Computed properties of Cs2Li2SSe (P4mm)

This crystal was built from K2Li2SSe (P4mm) by replacing K by Cs.

Method
The geometry is from PBEsol (Quantum ESPRESSO, 80 Ry cutoff) under symmetry constraints. Values from the hybrid HSE06 (VASP) and the machine-learned potential PET-MAD-S 1.6 follow a separate relaxation.

Computing times, on virtual CPUs of a shared Intel Xeon server
Method | k-points | One run
PBEsol (Quantum ESPRESSO) | 6×6×4 | 4.2 min on 1 CPU
r2SCAN (VASP) | 6×6×4 | not given
MGGAC (VASP) | 6×6×4 | not given
CAM-B3LYP (VASP) | 4×4×2 | not given
HSE06 (VASP) | 4×4×2 | not given
PET-MAD-S 1.6 | n/a | under 1 s on 1 CPU
One run is the wall time to compute the 6-atom cell from scratch, at fixed geometry with those k-points, plus any analysis of its bands, orbitals and charges, which differs between methods. Semilocal runs correct the energies, forces and stresses of CAM-B3LYP (VASP) and HSE06 (VASP) for a coarse k-mesh, and a single run's time leaves them out.

The formation energy's elemental references include the S8 molecule. The HSE06 k-mesh is coarse, which can put its gap about 0.05 eV off.

Structure
{"space_group": "P4mm (No. 99)", "abc_angstrom": [4.512, 4.512, 7.762], "angles": [90, 90, 90], "sites": [["Li", "2c", 0, 0.5, 0.6701], ["S", "1b", 0.5, 0.5, 0.8278], ["Cs", "1a", 0, 0, 0.0001], ["Cs", "1b", 0.5, 0.5, 0.3175], ["Se", "1a", 0, 0, 0.4971]]}

Stability
At 0 K, PBEsol finds no imaginary vibration at the zone centre.

Properties
Property | PBEsol | HSE06 | PET-MAD-S 1.6
Band gap (eV) | 2.42 | 3.50 | n/a
Formation energy (eV/atom) | −1.226 | −1.275 | −1.395
Volume per atom (Å³) | 26.34 | 27.66 | 27.32
Mean static permittivity | 9.4 | n/a | n/a
Bulk modulus (GPa) | 22 | n/a | 22

In PBEsol the gap is direct; the valence edge is mainly Se p and S p; the conduction edge is mainly Cs d and Li p. CAM-B3LYP typically makes a semiconductor's gap 2.5 eV too wide. The hybrid CAM-B3LYP in the program VASP disagrees on the band gap, giving 6.17 eV. Local-orbital BLYP in the program SIESTA disagrees on the volume per atom, giving 29.93 Å³.